Crystal record: LaAl2C (P6222)

This crystal was derived from LaPt2B (P6222) by replacing Pt by Al, then replacing B by C.

The geometry is from PBE (VASP, 520 eV cutoff) under symmetry constraints. Values from the machine-learned potential MACE-MPA-0 follow a separate relaxation.

Computing times, on virtual CPUs of a shared server
Method | k-points | One run
PBE (VASP) | 7×7×4 | 3.5 min on 1 CPU
MACE-MPA-0 | n/a | under 1 s on 1 CPU
One run is the wall time to compute the 12-atom cell from scratch, at fixed geometry with those k-points, plus any analysis of its bands, orbitals and charges, which differs between methods.

A machine-learned potential finds that this structure, once disturbed, distorts and gains at least 135 meV per atom. The density of states is a broadened average over interpolated bands, and can be 20% or more from the value at the Fermi level itself. The formation energy's elemental references include diamond-cubic C.

Method | Formation energy (eV/atom) | Volume per atom (Å³) | Bulk modulus (GPa) | Density of states within 0.4 eV of E_F (states/eV per atom)
PBE | −0.019 | 17.67 | n/a | 0.42
MACE-MPA-0 | −0.023 | 17.24 | 89 | n/a

It has no band gap in PBE.

At 0 K, MACE-MPA-0 finds it unstable, with imaginary vibration in a supercell of 48 atoms (down to 35i cm⁻¹).

The crystal is hexagonal, P6222 (No. 180), with a = 5.437 Å, c = 8.283 Å. Its sites are C 3d (0, 1/2, 0.167); La 3c (1/2, 0, 0); Al 6i (0.1531, 0.3061, 0).